Relaxed structures: SiC

A uniaxial stress strained SiC along [11-20]. Positive strain is tensile. The atoms and the rest of the lattice relaxed, so that the only stress is the imposed one.

SiC (P3m1), +1% uniaxial strain along [11-20], relaxed in r2SCAN:
{"group": "Cm", "cell": {"a": 5.321, "b": 3.109, "c": 67.938, "beta": 90.02}, "sites": [["C", "2a", 0.0001, 0, 0.0278], ["C", "2a", 0.0007, 0, 0.1019], ["C", "2a", 0.0018, 0, 0.2501], ["C", "2a", 0.0027, 0, 0.4723], ["C", "2a", 0.0033, 0, 0.6945], ["C", "2a", 0.1645, 0.5, 0.9908], ["C", "2a", 0.1658, 0.5, 0.1389], ["C", "2a", 0.1664, 0.5, 0.213], ["C", "2a", 0.1668, 0.5, 0.2871], ["C", "2a", 0.1674, 0.5, 0.4352], ["C", "2a", 0.1676, 0.5, 0.5093], ["C", "2a", 0.1679, 0.5, 0.6574], ["C", "2a", 0.1682, 0.5, 0.7315], ["C", "2a", 0.1692, 0.5, 0.8797], ["C", "2a", 0.3309, 0, 0.176], ["C", "2a", 0.3318, 0, 0.3241], ["C", "2a", 0.3321, 0, 0.3982], ["C", "2a", 0.3325, 0, 0.5463], ["C", "2a", 0.3326, 0, 0.6204], ["C", "2a", 0.3332, 0, 0.7685], ["C", "2a", 0.3337, 0, 0.8426], ["C", "2a", 0.3343, 0, 0.9167], ["C", "2a", 0.3356, 0, 0.0649], ["C", "2a", 0.4968, 0.5, 0.3612], ["C", "2a", 0.4973, 0.5, 0.5834], ["C", "2a", 0.4982, 0.5, 0.8056], ["C", "2a", 0.4994, 0.5, 0.9537], ["Si", "2a", 0, 0, 0.9259], ["Si", "2a", 0.0008, 0, 0.2222], ["Si", "2a", 0.0013, 0, 0.0741], ["Si", "2a", 0.0017, 0, 0.4444], ["Si", "2a", 0.0023, 0, 0.6666], ["Si", "2a", 0.1651, 0.5, 0.9629], ["Si", "2a", 0.1653, 0.5, 0.1852], ["Si", "2a", 0.1664, 0.5, 0.1111], ["Si", "2a", 0.1664, 0.5, 0.4074], ["Si", "2a", 0.167, 0.5, 0.6296], ["Si", "2a", 0.1675, 0.5, 0.2593], ["Si", "2a", 0.1681, 0.5, 0.8518], ["Si", "2a", 0.1683, 0.5, 0.4815], ["Si", "2a", 0.1689, 0.5, 0.7037], ["Si", "2a", 0.3312, 0, 0.3704], ["Si", "2a", 0.3316, 0, 0.1481], ["Si", "2a", 0.3317, 0, 0.5926], ["Si", "2a", 0.3325, 0, 0.2963], ["Si", "2a", 0.3327, 0, 0.8148], ["Si", "2a", 0.3333, 0, 0.5185], ["Si", "2a", 0.334, 0, 0.7407], ["Si", "2a", 0.3345, 0, 0.037], ["Si", "2a", 0.3349, 0, 0.8889], ["Si", "2a", 0.4975, 0.5, 0.3333], ["Si", "2a", 0.4982, 0.5, 0.5555], ["Si", "2a", 0.4989, 0.5, 0], ["Si", "2a", 0.499, 0.5, 0.7777]]}

SiC (P3m1), +1% uniaxial strain along [11-20], relaxed in r2SCAN+D4:
{"group": "Cm", "cell": {"a": 5.309, "b": 3.102, "c": 67.786, "beta": 90.03}, "sites": [["C", "2a", 0.0001, 0, 0.0278], ["C", "2a", 0.0006, 0, 0.1019], ["C", "2a", 0.0016, 0, 0.2501], ["C", "2a", 0.0027, 0, 0.4723], ["C", "2a", 0.0035, 0, 0.6945], ["C", "2a", 0.1645, 0.5, 0.9908], ["C", "2a", 0.1657, 0.5, 0.1389], ["C", "2a", 0.1662, 0.5, 0.213], ["C", "2a", 0.1666, 0.5, 0.2871], ["C", "2a", 0.1673, 0.5, 0.4352], ["C", "2a", 0.1676, 0.5, 0.5093], ["C", "2a", 0.1681, 0.5, 0.6574], ["C", "2a", 0.1685, 0.5, 0.7315], ["C", "2a", 0.1694, 0.5, 0.8797], ["C", "2a", 0.3307, 0, 0.176], ["C", "2a", 0.3316, 0, 0.3241], ["C", "2a", 0.3319, 0, 0.3982], ["C", "2a", 0.3325, 0, 0.5463], ["C", "2a", 0.3327, 0, 0.6204], ["C", "2a", 0.3335, 0, 0.7685], ["C", "2a", 0.3339, 0, 0.8426], ["C", "2a", 0.3344, 0, 0.9167], ["C", "2a", 0.3356, 0, 0.0649], ["C", "2a", 0.4965, 0.5, 0.3612], ["C", "2a", 0.4974, 0.5, 0.5834], ["C", "2a", 0.4984, 0.5, 0.8056], ["C", "2a", 0.4995, 0.5, 0.9537], ["Si", "2a", 0.0001, 0, 0.9259], ["Si", "2a", 0.0006, 0, 0.2222], ["Si", "2a", 0.0012, 0, 0.0741], ["Si", "2a", 0.0017, 0, 0.4444], ["Si", "2a", 0.0025, 0, 0.6666], ["Si", "2a", 0.1651, 0.5, 0.1852], ["Si", "2a", 0.1652, 0.5, 0.9629], ["Si", "2a", 0.1663, 0.5, 0.4074], ["Si", "2a", 0.1663, 0.5, 0.1111], ["Si", "2a", 0.1671, 0.5, 0.6296], ["Si", "2a", 0.1673, 0.5, 0.2593], ["Si", "2a", 0.1683, 0.5, 0.4815], ["Si", "2a", 0.1683, 0.5, 0.8518], ["Si", "2a", 0.1692, 0.5, 0.7037], ["Si", "2a", 0.331, 0, 0.3704], ["Si", "2a", 0.3314, 0, 0.1481], ["Si", "2a", 0.3318, 0, 0.5926], ["Si", "2a", 0.3323, 0, 0.2963], ["Si", "2a", 0.3329, 0, 0.8148], ["Si", "2a", 0.3332, 0, 0.5185], ["Si", "2a", 0.3342, 0, 0.7407], ["Si", "2a", 0.3345, 0, 0.037], ["Si", "2a", 0.3351, 0, 0.8889], ["Si", "2a", 0.4973, 0.5, 0.3333], ["Si", "2a", 0.4982, 0.5, 0.5555], ["Si", "2a", 0.499, 0.5, 0], ["Si", "2a", 0.4992, 0.5, 0.7777]]}

SiC (P3m1), +1% uniaxial strain along [11-20], other dimensions held, relaxed in HSE06:
{"group": "Cm", "cell": {"a": 5.323, "b": 3.104, "c": 67.857, "beta": 90.0}, "sites": [["C", "2a", 0, 0, 0.0278], ["C", "2a", 0.0006, 0, 0.1019], ["C", "2a", 0.0014, 0, 0.2501], ["C", "2a", 0.0022, 0, 0.4723], ["C", "2a", 0.0029, 0, 0.6945], ["C", "2a", 0.1649, 0.5, 0.9908], ["C", "2a", 0.1659, 0.5, 0.1389], ["C", "2a", 0.1663, 0.5, 0.213], ["C", "2a", 0.1667, 0.5, 0.2871], ["C", "2a", 0.1672, 0.5, 0.4352], ["C", "2a", 0.1674, 0.5, 0.5093], ["C", "2a", 0.1678, 0.5, 0.6574], ["C", "2a", 0.1681, 0.5, 0.7315], ["C", "2a", 0.1689, 0.5, 0.8797], ["C", "2a", 0.3312, 0, 0.176], ["C", "2a", 0.332, 0, 0.3241], ["C", "2a", 0.3322, 0, 0.3982], ["C", "2a", 0.3326, 0, 0.5463], ["C", "2a", 0.3328, 0, 0.6204], ["C", "2a", 0.3334, 0, 0.7685], ["C", "2a", 0.3337, 0, 0.8426], ["C", "2a", 0.3342, 0, 0.9167], ["C", "2a", 0.3352, 0, 0.0649], ["C", "2a", 0.4972, 0.5, 0.3612], ["C", "2a", 0.4978, 0.5, 0.5834], ["C", "2a", 0.4986, 0.5, 0.8056], ["C", "2a", 0.4996, 0.5, 0.9537], ["Si", "2a", 0.0001, 0, 0.9259], ["Si", "2a", 0.0005, 0, 0.2222], ["Si", "2a", 0.001, 0, 0.0741], ["Si", "2a", 0.0014, 0, 0.4444], ["Si", "2a", 0.002, 0, 0.6666], ["Si", "2a", 0.1654, 0.5, 0.9629], ["Si", "2a", 0.1655, 0.5, 0.1852], ["Si", "2a", 0.1664, 0.5, 0.1111], ["Si", "2a", 0.1664, 0.5, 0.4074], ["Si", "2a", 0.167, 0.5, 0.6296], ["Si", "2a", 0.1673, 0.5, 0.2593], ["Si", "2a", 0.168, 0.5, 0.8518], ["Si", "2a", 0.168, 0.5, 0.4815], ["Si", "2a", 0.1687, 0.5, 0.7037], ["Si", "2a", 0.3314, 0, 0.3704], ["Si", "2a", 0.3318, 0, 0.1481], ["Si", "2a", 0.332, 0, 0.5926], ["Si", "2a", 0.3325, 0, 0.2963], ["Si", "2a", 0.3329, 0, 0.8148], ["Si", "2a", 0.3332, 0, 0.5185], ["Si", "2a", 0.3339, 0, 0.7407], ["Si", "2a", 0.3343, 0, 0.037], ["Si", "2a", 0.3347, 0, 0.8889], ["Si", "2a", 0.4978, 0.5, 0.3333], ["Si", "2a", 0.4985, 0.5, 0.5555], ["Si", "2a", 0.4991, 0.5, 0], ["Si", "2a", 0.4992, 0.5, 0.7777]]}

SiC (P3m1), +1% uniaxial strain along [11-20], other dimensions held, relaxed in PBEsol:
{"group": "Cm", "cell": {"a": 5.333, "b": 3.11, "c": 67.985, "beta": 90.0}, "sites": [["C", "2a", 0.0001, 0, 0.0278], ["C", "2a", 0.0007, 0, 0.1019], ["C", "2a", 0.0017, 0, 0.2501], ["C", "2a", 0.0024, 0, 0.4723], ["C", "2a", 0.0027, 0, 0.6945], ["C", "2a", 0.1648, 0.5, 0.9908], ["C", "2a", 0.166, 0.5, 0.1389], ["C", "2a", 0.1665, 0.5, 0.213], ["C", "2a", 0.167, 0.5, 0.2871], ["C", "2a", 0.1673, 0.5, 0.4352], ["C", "2a", 0.1675, 0.5, 0.5093], ["C", "2a", 0.1676, 0.5, 0.6574], ["C", "2a", 0.1679, 0.5, 0.7315], ["C", "2a", 0.1688, 0.5, 0.8797], ["C", "2a", 0.3313, 0, 0.176], ["C", "2a", 0.3322, 0, 0.3241], ["C", "2a", 0.3324, 0, 0.3982], ["C", "2a", 0.3326, 0, 0.5463], ["C", "2a", 0.3326, 0, 0.6204], ["C", "2a", 0.3331, 0, 0.7685], ["C", "2a", 0.3335, 0, 0.8426], ["C", "2a", 0.3341, 0, 0.9167], ["C", "2a", 0.3353, 0, 0.0649], ["C", "2a", 0.4973, 0.5, 0.3612], ["C", "2a", 0.4976, 0.5, 0.5834], ["C", "2a", 0.4983, 0.5, 0.8056], ["C", "2a", 0.4994, 0.5, 0.9537], ["Si", "2a", 0.0008, 0, 0.2222], ["Si", "2a", 0.0011, 0, 0.0741], ["Si", "2a", 0.0016, 0, 0.4444], ["Si", "2a", 0.0019, 0, 0.6666], ["Si", "2a", 0.1653, 0.5, 0.9629], ["Si", "2a", 0.1656, 0.5, 0.1852], ["Si", "2a", 0.1665, 0.5, 0.1111], ["Si", "2a", 0.1666, 0.5, 0.4074], ["Si", "2a", 0.1669, 0.5, 0.6296], ["Si", "2a", 0.1675, 0.5, 0.2593], ["Si", "2a", 0.1678, 0.5, 0.8518], ["Si", "2a", 0.1681, 0.5, 0.4815], ["Si", "2a", 0.1685, 0.5, 0.7037], ["Si", "2a", 0.3316, 0, 0.3704], ["Si", "2a", 0.3319, 0, 0.1481], ["Si", "2a", 0.3319, 0, 0.5926], ["Si", "2a", 0.3326, 0, 0.8148], ["Si", "2a", 0.3328, 0, 0.2963], ["Si", "2a", 0.3332, 0, 0.5185], ["Si", "2a", 0.3337, 0, 0.7407], ["Si", "2a", 0.3343, 0, 0.037], ["Si", "2a", 0.3345, 0, 0.8889], ["Si", "2a", 0.498, 0.5, 0.3333], ["Si", "2a", 0.4984, 0.5, 0.5555], ["Si", "2a", 0.4989, 0.5, 0.7777], ["Si", "2a", 0.4991, 0.5, 0], ["Si", "2a", 0.4999, 0.5, 0.9259]]}

SiC (P3m1), +1% uniaxial strain along [11-20], other dimensions held, relaxed in r2SCAN:
{"group": "Cm", "cell": {"a": 5.332, "b": 3.109, "c": 67.987, "beta": 90.0}, "sites": [["C", "2a", 0.0001, 0, 0.0278], ["C", "2a", 0.0006, 0, 0.1019], ["C", "2a", 0.0015, 0, 0.2501], ["C", "2a", 0.0022, 0, 0.4723], ["C", "2a", 0.0027, 0, 0.6945], ["C", "2a", 0.1649, 0.5, 0.9908], ["C", "2a", 0.166, 0.5, 0.1389], ["C", "2a", 0.1664, 0.5, 0.213], ["C", "2a", 0.1668, 0.5, 0.2871], ["C", "2a", 0.1673, 0.5, 0.4352], ["C", "2a", 0.1674, 0.5, 0.5093], ["C", "2a", 0.1677, 0.5, 0.6574], ["C", "2a", 0.168, 0.5, 0.7315], ["C", "2a", 0.1688, 0.5, 0.8797], ["C", "2a", 0.3313, 0, 0.176], ["C", "2a", 0.3321, 0, 0.3241], ["C", "2a", 0.3323, 0, 0.3982], ["C", "2a", 0.3326, 0, 0.5463], ["C", "2a", 0.3328, 0, 0.6204], ["C", "2a", 0.3333, 0, 0.7685], ["C", "2a", 0.3337, 0, 0.8426], ["C", "2a", 0.3341, 0, 0.9167], ["C", "2a", 0.3352, 0, 0.0649], ["C", "2a", 0.4974, 0.5, 0.3612], ["C", "2a", 0.4978, 0.5, 0.5834], ["C", "2a", 0.4986, 0.5, 0.8056], ["C", "2a", 0.4995, 0.5, 0.9537], ["Si", "2a", 0, 0, 0.9259], ["Si", "2a", 0.0006, 0, 0.2222], ["Si", "2a", 0.0011, 0, 0.0741], ["Si", "2a", 0.0014, 0, 0.4444], ["Si", "2a", 0.0019, 0, 0.6666], ["Si", "2a", 0.1654, 0.5, 0.9629], ["Si", "2a", 0.1655, 0.5, 0.1852], ["Si", "2a", 0.1665, 0.5, 0.1111], ["Si", "2a", 0.1665, 0.5, 0.4074], ["Si", "2a", 0.1669, 0.5, 0.6296], ["Si", "2a", 0.1673, 0.5, 0.2593], ["Si", "2a", 0.1678, 0.5, 0.8518], ["Si", "2a", 0.168, 0.5, 0.4815], ["Si", "2a", 0.1685, 0.5, 0.7037], ["Si", "2a", 0.3316, 0, 0.3704], ["Si", "2a", 0.3319, 0, 0.1481], ["Si", "2a", 0.332, 0, 0.5926], ["Si", "2a", 0.3327, 0, 0.2963], ["Si", "2a", 0.3328, 0, 0.8148], ["Si", "2a", 0.3333, 0, 0.5185], ["Si", "2a", 0.3338, 0, 0.7407], ["Si", "2a", 0.3342, 0, 0.037], ["Si", "2a", 0.3346, 0, 0.8889], ["Si", "2a", 0.498, 0.5, 0.3333], ["Si", "2a", 0.4985, 0.5, 0.5555], ["Si", "2a", 0.4991, 0.5, 0], ["Si", "2a", 0.4991, 0.5, 0.7777]]}

SiC (P3m1), +1% uniaxial strain along [11-20], other dimensions held, relaxed in r2SCAN+D4:
{"group": "Cm", "cell": {"a": 5.32, "b": 3.102, "c": 67.835, "beta": 90.0}, "sites": [["C", "2a", 0.0001, 0, 0.0278], ["C", "2a", 0.0005, 0, 0.1019], ["C", "2a", 0.0014, 0, 0.2501], ["C", "2a", 0.0022, 0, 0.4723], ["C", "2a", 0.0029, 0, 0.6945], ["C", "2a", 0.1649, 0.5, 0.9908], ["C", "2a", 0.1658, 0.5, 0.1389], ["C", "2a", 0.1663, 0.5, 0.213], ["C", "2a", 0.1666, 0.5, 0.2871], ["C", "2a", 0.1672, 0.5, 0.4352], ["C", "2a", 0.1674, 0.5, 0.5093], ["C", "2a", 0.1679, 0.5, 0.6574], ["C", "2a", 0.1682, 0.5, 0.7315], ["C", "2a", 0.1689, 0.5, 0.8797], ["C", "2a", 0.3312, 0, 0.176], ["C", "2a", 0.3319, 0, 0.3241], ["C", "2a", 0.3322, 0, 0.3982], ["C", "2a", 0.3326, 0, 0.5463], ["C", "2a", 0.3329, 0, 0.6204], ["C", "2a", 0.3334, 0, 0.7685], ["C", "2a", 0.3338, 0, 0.8426], ["C", "2a", 0.3342, 0, 0.9167], ["C", "2a", 0.3352, 0, 0.0649], ["C", "2a", 0.4972, 0.5, 0.3612], ["C", "2a", 0.4979, 0.5, 0.5834], ["C", "2a", 0.4987, 0.5, 0.8056], ["C", "2a", 0.4996, 0.5, 0.9537], ["Si", "2a", 0.0001, 0, 0.9259], ["Si", "2a", 0.0005, 0, 0.2222], ["Si", "2a", 0.001, 0, 0.0741], ["Si", "2a", 0.0014, 0, 0.4444], ["Si", "2a", 0.002, 0, 0.6666], ["Si", "2a", 0.1654, 0.5, 0.1852], ["Si", "2a", 0.1655, 0.5, 0.9629], ["Si", "2a", 0.1664, 0.5, 0.4074], ["Si", "2a", 0.1664, 0.5, 0.1111], ["Si", "2a", 0.167, 0.5, 0.6296], ["Si", "2a", 0.1672, 0.5, 0.2593], ["Si", "2a", 0.168, 0.5, 0.8518], ["Si", "2a", 0.168, 0.5, 0.4815], ["Si", "2a", 0.1687, 0.5, 0.7037], ["Si", "2a", 0.3314, 0, 0.3704], ["Si", "2a", 0.3317, 0, 0.1481], ["Si", "2a", 0.3321, 0, 0.5926], ["Si", "2a", 0.3325, 0, 0.2963], ["Si", "2a", 0.3329, 0, 0.8148], ["Si", "2a", 0.3333, 0, 0.5185], ["Si", "2a", 0.334, 0, 0.7407], ["Si", "2a", 0.3342, 0, 0.037], ["Si", "2a", 0.3348, 0, 0.8889], ["Si", "2a", 0.4978, 0.5, 0.3333], ["Si", "2a", 0.4985, 0.5, 0.5555], ["Si", "2a", 0.4991, 0.5, 0], ["Si", "2a", 0.4993, 0.5, 0.7777]]}
